Relaxed structures: MnFeZn4

A uniaxial stress strained MnFeZn4 along [100]. Positive strain is tensile. The atoms and the rest of the lattice relaxed, so that the only stress is the imposed one.

MnFeZn4 (P4/mmm), spin-polarized, relaxed in HISS:
{"group": "P4/mmm", "cell": {"a": 2.736, "c": 11.678}, "sites": [["Fe", "1d", 0.5, 0.5, 0.5], ["Mn", "1a", 0, 0, 0], ["Zn", "2g", 0, 0, 0.3356], ["Zn", "2h", 0.5, 0.5, 0.1728]]}

MnFeZn4 (P4/mmm), spin-polarized, relaxed in HSE06:
{"group": "P4/mmm", "cell": {"a": 2.727, "c": 11.686}, "sites": [["Fe", "1d", 0.5, 0.5, 0.5], ["Mn", "1a", 0, 0, 0], ["Zn", "2g", 0, 0, 0.3378], ["Zn", "2h", 0.5, 0.5, 0.1713]]}

MnFeZn4 (P4/mmm), -0.8% uniaxial strain along [100], spin-polarized, relaxed in r2SCAN:
{"group": "Pmmm", "cell": {"a": 2.689, "b": 2.708, "c": 11.178}, "sites": [["Fe", "1h", 0.5, 0.5, 0.5], ["Mn", "1a", 0, 0, 0], ["Zn", "2q", 0, 0, 0.3389], ["Zn", "2t", 0.5, 0.5, 0.1704]]}

MnFeZn4 (P4/mmm), -0.8% uniaxial strain along [100], spin-polarized, relaxed in PBEsol:
{"group": "Pmmm", "cell": {"a": 2.604, "b": 2.622, "c": 11.223}, "sites": [["Fe", "1h", 0.5, 0.5, 0.5], ["Mn", "1a", 0, 0, 0], ["Zn", "2q", 0, 0, 0.34], ["Zn", "2t", 0.5, 0.5, 0.1617]]}

MnFeZn4 (P4/mmm), -0.8% uniaxial strain along [100], spin-polarized, relaxed in HISS:
{"group": "Pmmm", "cell": {"a": 2.714, "b": 2.733, "c": 11.72}, "sites": [["Fe", "1h", 0.5, 0.5, 0.5], ["Mn", "1a", 0, 0, 0], ["Zn", "2q", 0, 0, 0.3357], ["Zn", "2t", 0.5, 0.5, 0.1726]]}

MnFeZn4 (P4/mmm), -0.8% uniaxial strain along [100], spin-polarized, relaxed in HSE06:
{"group": "Pmmm", "cell": {"a": 2.707, "b": 2.726, "c": 11.72}, "sites": [["Fe", "1h", 0.5, 0.5, 0.5], ["Mn", "1a", 0, 0, 0], ["Zn", "2q", 0, 0, 0.3378], ["Zn", "2t", 0.5, 0.5, 0.1711]]}

MnFeZn4 (P4/mmm), +0.8% uniaxial strain along [100], spin-polarized, relaxed in r2SCAN:
{"group": "Pmmm", "cell": {"a": 2.712, "b": 2.732, "c": 11.059}, "sites": [["Fe", "1h", 0.5, 0.5, 0.5], ["Mn", "1a", 0, 0, 0], ["Zn", "2q", 0, 0, 0.339], ["Zn", "2t", 0.5, 0.5, 0.171]]}

MnFeZn4 (P4/mmm), +0.8% uniaxial strain along [100], spin-polarized, relaxed in PBEsol:
{"group": "Pmmm", "cell": {"a": 2.63, "b": 2.646, "c": 11.057}, "sites": [["Fe", "1h", 0.5, 0.5, 0.5], ["Mn", "1a", 0, 0, 0], ["Zn", "2q", 0, 0, 0.3399], ["Zn", "2t", 0.5, 0.5, 0.1618]]}

MnFeZn4 (P4/mmm), +0.8% uniaxial strain along [100], spin-polarized, relaxed in HISS:
{"group": "Pmmm", "cell": {"a": 2.737, "b": 2.757, "c": 11.638}, "sites": [["Fe", "1h", 0.5, 0.5, 0.5], ["Mn", "1a", 0, 0, 0], ["Zn", "2q", 0, 0, 0.3356], ["Zn", "2t", 0.5, 0.5, 0.1731]]}

MnFeZn4 (P4/mmm), +0.8% uniaxial strain along [100], spin-polarized, relaxed in HSE06:
{"group": "Pmmm", "cell": {"a": 2.731, "b": 2.75, "c": 11.624}, "sites": [["Fe", "1h", 0.5, 0.5, 0.5], ["Mn", "1a", 0, 0, 0], ["Zn", "2q", 0, 0, 0.3378], ["Zn", "2t", 0.5, 0.5, 0.1714]]}

MnFeZn4 (P4/mmm), +1.6% uniaxial strain along [100], spin-polarized, relaxed in r2SCAN:
{"group": "Pmmm", "cell": {"a": 2.715, "b": 2.754, "c": 10.99}, "sites": [["Fe", "1h", 0.5, 0.5, 0.5], ["Mn", "1a", 0, 0, 0], ["Zn", "2q", 0, 0, 0.3391], ["Zn", "2t", 0.5, 0.5, 0.1711]]}

MnFeZn4 (P4/mmm), +1.6% uniaxial strain along [100], spin-polarized, relaxed in PBEsol:
{"group": "Pmmm", "cell": {"a": 2.639, "b": 2.667, "c": 10.942}, "sites": [["Fe", "1h", 0.5, 0.5, 0.5], ["Mn", "1a", 0, 0, 0], ["Zn", "2q", 0, 0, 0.3398], ["Zn", "2t", 0.5, 0.5, 0.162]]}

MnFeZn4 (P4/mmm), +1.6% uniaxial strain along [100], spin-polarized, relaxed in HISS:
{"group": "Pmmm", "cell": {"a": 2.754, "b": 2.779, "c": 11.482}, "sites": [["Fe", "1h", 0.5, 0.5, 0.5], ["Mn", "1a", 0, 0, 0], ["Zn", "2q", 0, 0, 0.335], ["Zn", "2t", 0.5, 0.5, 0.1733]]}

MnFeZn4 (P4/mmm), +1.6% uniaxial strain along [100], spin-polarized, relaxed in HSE06:
{"group": "Pmmm", "cell": {"a": 2.744, "b": 2.772, "c": 11.479}, "sites": [["Fe", "1h", 0.5, 0.5, 0.5], ["Mn", "1a", 0, 0, 0], ["Zn", "2q", 0, 0, 0.3378], ["Zn", "2t", 0.5, 0.5, 0.1716]]}

MnFeZn4 (P4/mmm), +1.6% uniaxial strain along [100], other dimensions held, spin-polarized, relaxed in r2SCAN:
{"group": "Pmmm", "cell": {"a": 2.711, "b": 2.754, "c": 11.117}, "sites": [["Fe", "1h", 0.5, 0.5, 0.5], ["Mn", "1a", 0, 0, 0], ["Zn", "2q", 0, 0, 0.3392], ["Zn", "2t", 0.5, 0.5, 0.171]]}

MnFeZn4 (P4/mmm), +1.6% uniaxial strain along [100], other dimensions held, spin-polarized, relaxed in PBEsol:
{"group": "Pmmm", "cell": {"a": 2.625, "b": 2.667, "c": 11.145}, "sites": [["Fe", "1h", 0.5, 0.5, 0.5], ["Mn", "1a", 0, 0, 0], ["Zn", "2q", 0, 0, 0.3402], ["Zn", "2t", 0.5, 0.5, 0.1616]]}

MnFeZn4 (P4/mmm), +1.6% uniaxial strain along [100], other dimensions held, spin-polarized, relaxed in HISS:
{"group": "Pmmm", "cell": {"a": 2.736, "b": 2.779, "c": 11.677}, "sites": [["Fe", "1h", 0.5, 0.5, 0.5], ["Mn", "1a", 0, 0, 0], ["Zn", "2q", 0, 0, 0.3355], ["Zn", "2t", 0.5, 0.5, 0.1733]]}

MnFeZn4 (P4/mmm), +1.6% uniaxial strain along [100], other dimensions held, spin-polarized, relaxed in HSE06:
{"group": "Pmmm", "cell": {"a": 2.728, "b": 2.772, "c": 11.678}, "sites": [["Fe", "1h", 0.5, 0.5, 0.5], ["Mn", "1a", 0, 0, 0], ["Zn", "2q", 0, 0, 0.3379], ["Zn", "2t", 0.5, 0.5, 0.1714]]}
